NbVSe5 (P4/nmm)

This crystal was modelled from NbVO5 (P4/nmm) by replacing O by Se.

Structure relaxed by r2SCAN in the program VASP. Relaxed separately: PBEsol (Quantum ESPRESSO) and the machine-learned potential PET-MAD-S 1.6.

Computing times, on virtual CPUs of a shared AMD EPYC server
Method | k-points | One run
r2SCAN (VASP) | 3×3×5 | not given
PBEsol (Quantum ESPRESSO) | 3×3×5 | 12 min on 8 CPUs
TASK (VASP) | 3×3×5 | not given
HSE06 (VASP) | 2×2×3 | not given
HSE12 (VASP) | 2×2×3 | not given
PET-MAD-S 1.6 | n/a | under 1 s on 1 CPU
PBEsol+DMFT (w2dynamics) | 6×4×4 | not given
One run is the wall time to compute the 14-atom cell from scratch, at fixed geometry with those k-points, plus any analysis of its bands, orbitals and charges, which differs between methods. DMFT's k-points and times are for primitive cells, which can have fewer atoms, and one run covers its bands and all the iterations of its loop.

A machine-learned potential finds that this structure, once disturbed, distorts and gains at least 25 meV per atom.

Property | Method and value
Formation energy (eV/atom) | r2SCAN gives −0.465, PBEsol gives −0.309
Volume per atom (Å³) | r2SCAN gives 28.56, PBEsol gives 26.57, PET-MAD-S 1.6 gives 28.90
Bulk modulus (GPa) | PET-MAD-S 1.6 gives 31

It has no band gap in r2SCAN. Dynamical mean-field theory (PBEsol+DMFT in w2dynamics; U = 3 eV and J = 0.48 eV on Nb d; U = 4.9 eV and J = 0.64 eV on V d; a static U of 3 eV on Se p) describes the paramagnet at 600 K. Such results depend on U and J, and some true Mott insulators stay metals. The paramagnet is a Fermi liquid. It has a mass enhancement of 1.1 and no large unscreened d moment.

At 0 K, PET-MAD-S 1.6 finds it unstable, with imaginary vibration at the zone centre (down to 38i cm⁻¹).

The crystal is tetragonal (P4/nmm). Its primitive cell in extended XYZ format, in Å:
14
Lattice="0 8.6379 0 0 0 8.6379 5.358 0 0" pbc="T T T"
Se 4.007 4.319 0
Se 1.351 0 4.319
Se 1.403 4.319 2.546
Se 3.955 0 1.773
Se 1.403 1.773 0
Se 3.955 2.546 4.319
Se 1.403 4.319 6.092
Se 3.955 0 6.865
Se 1.403 6.865 0
Se 3.955 6.092 4.319
V 0 0 0
V 0 4.319 4.319
Nb 1.692 4.319 0
Nb 3.666 0 4.319

Nb has 6 Se at 2.31 to 3.04 Å; V has 4 Se at 2.26 Å.